Monoclinic Ba2HgO3 from first principles

This crystal was derived from Ba2ZnO3 (C2/c) by replacing Zn by Hg.

PBEsol: plane-wave DFT (VASP), gave the structure
PBE0@PBE: hybrid DFT (GPAW), at the PBEsol geometry
MACE-MPA-0: machine-learned potential, relaxed for itself

Computing times, on virtual CPUs of a shared server
Method | k-points | One run
PBEsol (VASP) | 4×4×2 | not given
r2SCAN (GPAW) | 4×4×2 | 14 min on 8 CPUs
PBE0@PBE (GPAW) | 2×2×1 | 2.6 min on 8 CPUs
MACE-MPA-0 | n/a | under 1 s on 1 CPU
One run is the wall time to compute the 24-atom cell from scratch, at fixed geometry with those k-points, plus any analysis of its bands, orbitals and charges, which differs between methods.

Spin-orbit coupling is left out of the properties listed below, though the crystal holds Hg.

data_Ba2HgO3
_symmetry_space_group_name_H-M 'C2/c'
_symmetry_Int_Tables_number 15
_cell_length_a 6.095
_cell_length_b 11.804
_cell_length_c 12.689
_cell_angle_alpha 90
_cell_angle_beta 94.5
_cell_angle_gamma 90
loop_
_atom_site_label
_atom_site_fract_x
_atom_site_fract_y
_atom_site_fract_z
O1 0.1999 0.1059 0.5237
O2 0 0.0207 0.25
O3 0 0.3715 0.25
O4 0.3356 0.1895 0.1251
Hg1 0.3112 0.0113 0.1599
Ba1 0.2277 0.2076 0.3503
Ba2 0.2918 0.3974 0.0798

Ba has 6 O at 2.52 to 2.99 Å; Hg has 4 O at 2.16 to 2.29 Å.

Property | Method and value
Band gap (eV) | PBEsol gives 1.31, PBE0@PBE gives 3.34
Formation energy (eV/atom) | PBEsol gives −1.932, MACE-MPA-0 gives −1.914
Volume per atom (Å³) | PBEsol gives 18.96, MACE-MPA-0 gives 20.89
Bulk modulus (GPa) | MACE-MPA-0 gives 54
Harmonic-mean electron mass (m_e) | PBEsol gives 0.480
Highest TO phonon at Γ (cm⁻¹) | MACE-MPA-0 gives 417

In PBEsol the gap is direct; the valence edge is mainly O p.

At 0 K, local-orbital PBE in the program SIESTA finds no imaginary vibration at the zone centre.